Crystal record: TiAuF6 (Fm-3m)

This crystal was derived from HfAuF6 (Fm-3m) by replacing Hf by Ti.

Method
Structure relaxed by r2SCAN in the program VASP. Relaxed separately: PBEsol (GPAW), the machine-learned potential PET-MAD-S 1.6 and SOGGA (VASP).

Computing times, on virtual CPUs of a shared Intel Xeon server
Method | k-points | One run
r2SCAN (VASP) | 7×7×7 | not given
r2SCAN (GPAW) | 7×7×7 | 4.5 min on 2 CPUs
PBEsol (GPAW) | 7×7×7 | 72 s on 2 CPUs
SOGGA (VASP) | 7×7×7 | not given
TPSS (VASP) | 7×7×7 | not given
PET-MAD-S 1.6 | n/a | under 1 s on 1 CPU
One run is the wall time to compute the 8-atom cell from scratch, at fixed geometry with those k-points, plus any analysis of its bands, orbitals and charges, which differs between methods.

A machine-learned potential finds that this structure, once disturbed, distorts and gains at least 59 meV per atom. SOGGA is a GGA for solids, which keeps the gradient expansion to second order. The density of states is a broadened average over interpolated bands, and can be 20% or more from the value at the Fermi level itself.

Structure
Cubic, Fm-3m (No. 225), with a = 8.213 Å
F 24e (0, 0, 0.272)
Ti 4b (0, 0, 1/2)
Au 4a (0, 0, 0)

Properties
Formation energy (eV/atom): r2SCAN gives −2.533, PBEsol gives −2.289, PET-MAD-S 1.6 gives −2.529, SOGGA gives −2.276
Volume per atom (Å³): r2SCAN gives 17.31, PBEsol gives 17.32, PET-MAD-S 1.6 gives 17.52, SOGGA gives 17.07
Density of states at E_F (states/eV per atom): r2SCAN gives 0.68, PBEsol gives 0.66, SOGGA gives 0.65

It has no band gap in r2SCAN, and the states at the Fermi level are mainly Au d and F p. The hybrid HSE06 in the program VASP has no result, as it failed a test of convergence.

Stability
At 0 K, PET-MAD-S 1.6 finds it unstable against strain.